Relaxed structures: Cu2NiSn

A uniaxial stress strained Cu2NiSn along [110]. Positive strain is tensile. The atoms and the rest of the lattice relaxed, so that the only stress is the imposed one.

Cu2NiSn (P4/mmm), relaxed in WC (Quantum ESPRESSO):
{"group": "P4/mmm", "cell": {"a": 3.698, "c": 3.9}, "sites": [["Cu", "2e", 0, 0.5, 0.5], ["Ni", "1c", 0.5, 0.5, 0], ["Sn", "1a", 0, 0, 0]]}

Cu2NiSn (P4/mmm), relaxed in r2SCAN+rVV10 (our DFT code):
{"group": "P4/mmm", "cell": {"a": 3.688, "c": 3.903}, "sites": [["Cu", "2e", 0, 0.5, 0.5], ["Ni", "1c", 0.5, 0.5, 0], ["Sn", "1a", 0, 0, 0]]}

Cu2NiSn (P4/mmm), relaxed in rMS-RPBEl (VASP):
{"group": "P4/mmm", "cell": {"a": 3.708, "c": 3.924}, "sites": [["Cu", "2e", 0, 0.5, 0.5], ["Ni", "1c", 0.5, 0.5, 0], ["Sn", "1a", 0, 0, 0]]}

Cu2NiSn (P4/mmm), relaxed in HSE06 (our DFT code):
{"group": "P4/mmm", "cell": {"a": 3.699, "c": 4.003}, "sites": [["Cu", "2e", 0, 0.5, 0.5], ["Ni", "1c", 0.5, 0.5, 0], ["Sn", "1a", 0, 0, 0]]}

Cu2NiSn (P4/mmm), -1.5% uniaxial strain along [110], relaxed in r2SCAN (our DFT code):
{"group": "Cmmm", "cell": {"a": 5.157, "b": 5.241, "c": 3.956}, "sites": [["Cu", "4f", 0.25, 0.25, 0.5], ["Ni", "2b", 0, 0.5, 0], ["Sn", "2a", 0, 0, 0]]}

Cu2NiSn (P4/mmm), -1.5% uniaxial strain along [110], relaxed in PBEsol (our DFT code):
{"group": "Cmmm", "cell": {"a": 5.144, "b": 5.23, "c": 3.924}, "sites": [["Cu", "4f", 0.25, 0.25, 0.5], ["Ni", "2b", 0, 0.5, 0], ["Sn", "2a", 0, 0, 0]]}

Cu2NiSn (P4/mmm), -1.5% uniaxial strain along [110], relaxed in WC (Quantum ESPRESSO):
{"group": "Cmmm", "cell": {"a": 5.151, "b": 5.241, "c": 3.93}, "sites": [["Cu", "4f", 0.25, 0.25, 0.5], ["Ni", "2b", 0, 0.5, 0], ["Sn", "2a", 0, 0, 0]]}

Cu2NiSn (P4/mmm), -1.5% uniaxial strain along [110], relaxed in r2SCAN+rVV10 (our DFT code):
{"group": "Cmmm", "cell": {"a": 5.137, "b": 5.221, "c": 3.937}, "sites": [["Cu", "4f", 0.25, 0.25, 0.5], ["Ni", "2b", 0, 0.5, 0], ["Sn", "2a", 0, 0, 0]]}

Cu2NiSn (P4/mmm), -1.5% uniaxial strain along [110], relaxed in rMS-RPBEl (VASP):
{"group": "Cmmm", "cell": {"a": 5.165, "b": 5.256, "c": 3.951}, "sites": [["Cu", "4f", 0.25, 0.25, 0.5], ["Ni", "2b", 0, 0.5, 0], ["Sn", "2a", 0, 0, 0]]}

Cu2NiSn (P4/mmm), -1.5% uniaxial strain along [110], relaxed in HSE06 (our DFT code):
{"group": "Cmmm", "cell": {"a": 5.154, "b": 5.252, "c": 4.023}, "sites": [["Cu", "4f", 0.25, 0.25, 0.5], ["Ni", "2b", 0, 0.5, 0], ["Sn", "2a", 0, 0, 0]]}

Cu2NiSn (P4/mmm), -3% uniaxial strain along [110], relaxed in r2SCAN (our DFT code):
{"group": "Cmmm", "cell": {"a": 5.078, "b": 5.25, "c": 3.985}, "sites": [["Cu", "4f", 0.25, 0.25, 0.5], ["Ni", "2b", 0, 0.5, 0], ["Sn", "2a", 0, 0, 0]]}

Cu2NiSn (P4/mmm), -3% uniaxial strain along [110], relaxed in PBEsol (our DFT code):
{"group": "Cmmm", "cell": {"a": 5.065, "b": 5.238, "c": 3.955}, "sites": [["Cu", "4f", 0.25, 0.25, 0.5], ["Ni", "2b", 0, 0.5, 0], ["Sn", "2a", 0, 0, 0]]}

Cu2NiSn (P4/mmm), -3% uniaxial strain along [110], relaxed in WC (Quantum ESPRESSO):
{"group": "Cmmm", "cell": {"a": 5.073, "b": 5.251, "c": 3.959}, "sites": [["Cu", "4f", 0.25, 0.25, 0.5], ["Ni", "2b", 0, 0.5, 0], ["Sn", "2a", 0, 0, 0]]}

Cu2NiSn (P4/mmm), -3% uniaxial strain along [110], relaxed in r2SCAN+rVV10 (our DFT code):
{"group": "Cmmm", "cell": {"a": 5.059, "b": 5.228, "c": 3.967}, "sites": [["Cu", "4f", 0.25, 0.25, 0.5], ["Ni", "2b", 0, 0.5, 0], ["Sn", "2a", 0, 0, 0]]}

Cu2NiSn (P4/mmm), -3% uniaxial strain along [110], relaxed in rMS-RPBEl (VASP):
{"group": "Cmmm", "cell": {"a": 5.086, "b": 5.269, "c": 3.975}, "sites": [["Cu", "4f", 0.25, 0.25, 0.5], ["Ni", "2b", 0, 0.5, 0], ["Sn", "2a", 0, 0, 0]]}

Cu2NiSn (P4/mmm), -3% uniaxial strain along [110], relaxed in HSE06 (our DFT code):
{"group": "Cmmm", "cell": {"a": 5.075, "b": 5.265, "c": 4.045}, "sites": [["Cu", "4f", 0.25, 0.25, 0.5], ["Ni", "2b", 0, 0.5, 0], ["Sn", "2a", 0, 0, 0]]}

Cu2NiSn (P4/mmm), -4.5% uniaxial strain along [110], relaxed in r2SCAN (our DFT code):
{"group": "Cmmm", "cell": {"a": 5.0, "b": 5.262, "c": 4.012}, "sites": [["Cu", "4f", 0.25, 0.25, 0.5], ["Ni", "2b", 0, 0.5, 0], ["Sn", "2a", 0, 0, 0]]}

Cu2NiSn (P4/mmm), -4.5% uniaxial strain along [110], relaxed in PBEsol (our DFT code):
{"group": "Cmmm", "cell": {"a": 4.987, "b": 5.249, "c": 3.982}, "sites": [["Cu", "4f", 0.25, 0.25, 0.5], ["Ni", "2b", 0, 0.5, 0], ["Sn", "2a", 0, 0, 0]]}

Cu2NiSn (P4/mmm), -4.5% uniaxial strain along [110], relaxed in WC (Quantum ESPRESSO):
{"group": "Cmmm", "cell": {"a": 4.995, "b": 5.262, "c": 3.988}, "sites": [["Cu", "4f", 0.25, 0.25, 0.5], ["Ni", "2b", 0, 0.5, 0], ["Sn", "2a", 0, 0, 0]]}

Cu2NiSn (P4/mmm), -4.5% uniaxial strain along [110], relaxed in r2SCAN+rVV10 (our DFT code):
{"group": "Cmmm", "cell": {"a": 4.981, "b": 5.239, "c": 3.993}, "sites": [["Cu", "4f", 0.25, 0.25, 0.5], ["Ni", "2b", 0, 0.5, 0], ["Sn", "2a", 0, 0, 0]]}

Cu2NiSn (P4/mmm), -4.5% uniaxial strain along [110], relaxed in rMS-RPBEl (VASP):
{"group": "Cmmm", "cell": {"a": 5.008, "b": 5.281, "c": 3.999}, "sites": [["Cu", "4f", 0.25, 0.25, 0.5], ["Ni", "2b", 0, 0.5, 0], ["Sn", "2a", 0, 0, 0]]}

Cu2NiSn (P4/mmm), -4.5% uniaxial strain along [110], relaxed in HSE06 (our DFT code):
{"group": "Cmmm", "cell": {"a": 4.997, "b": 5.275, "c": 4.077}, "sites": [["Cu", "4f", 0.25, 0.25, 0.5], ["Ni", "2b", 0, 0.5, 0], ["Sn", "2a", 0, 0, 0]]}

Cu2NiSn (P4/mmm), -4.5% uniaxial strain along [110], other dimensions held, relaxed in r2SCAN (our DFT code):
{"group": "Cmmm", "cell": {"a": 5.0, "b": 5.235, "c": 3.923}, "sites": [["Cu", "4f", 0.25, 0.25, 0.5], ["Ni", "2b", 0, 0.5, 0], ["Sn", "2a", 0, 0, 0]]}

Cu2NiSn (P4/mmm), -4.5% uniaxial strain along [110], other dimensions held, relaxed in PBEsol (our DFT code):
{"group": "Cmmm", "cell": {"a": 4.987, "b": 5.222, "c": 3.892}, "sites": [["Cu", "4f", 0.25, 0.25, 0.5], ["Ni", "2b", 0, 0.5, 0], ["Sn", "2a", 0, 0, 0]]}

Cu2NiSn (P4/mmm), -4.5% uniaxial strain along [110], other dimensions held, relaxed in WC (Quantum ESPRESSO):
{"group": "Cmmm", "cell": {"a": 4.995, "b": 5.23, "c": 3.9}, "sites": [["Cu", "4f", 0.25, 0.25, 0.5], ["Ni", "2b", 0, 0.5, 0], ["Sn", "2a", 0, 0, 0]]}

Cu2NiSn (P4/mmm), -4.5% uniaxial strain along [110], other dimensions held, relaxed in r2SCAN+rVV10 (our DFT code):
{"group": "Cmmm", "cell": {"a": 4.981, "b": 5.215, "c": 3.903}, "sites": [["Cu", "4f", 0.25, 0.25, 0.5], ["Ni", "2b", 0, 0.5, 0], ["Sn", "2a", 0, 0, 0]]}

Cu2NiSn (P4/mmm), -4.5% uniaxial strain along [110], other dimensions held, relaxed in rMS-RPBEl (VASP):
{"group": "Cmmm", "cell": {"a": 5.008, "b": 5.244, "c": 3.925}, "sites": [["Cu", "4f", 0.25, 0.25, 0.5], ["Ni", "2b", 0, 0.5, 0], ["Sn", "2a", 0, 0, 0]]}

Cu2NiSn (P4/mmm), -4.5% uniaxial strain along [110], other dimensions held, relaxed in HSE06 (our DFT code):
{"group": "Cmmm", "cell": {"a": 4.997, "b": 5.232, "c": 4.003}, "sites": [["Cu", "4f", 0.25, 0.25, 0.5], ["Ni", "2b", 0, 0.5, 0], ["Sn", "2a", 0, 0, 0]]}
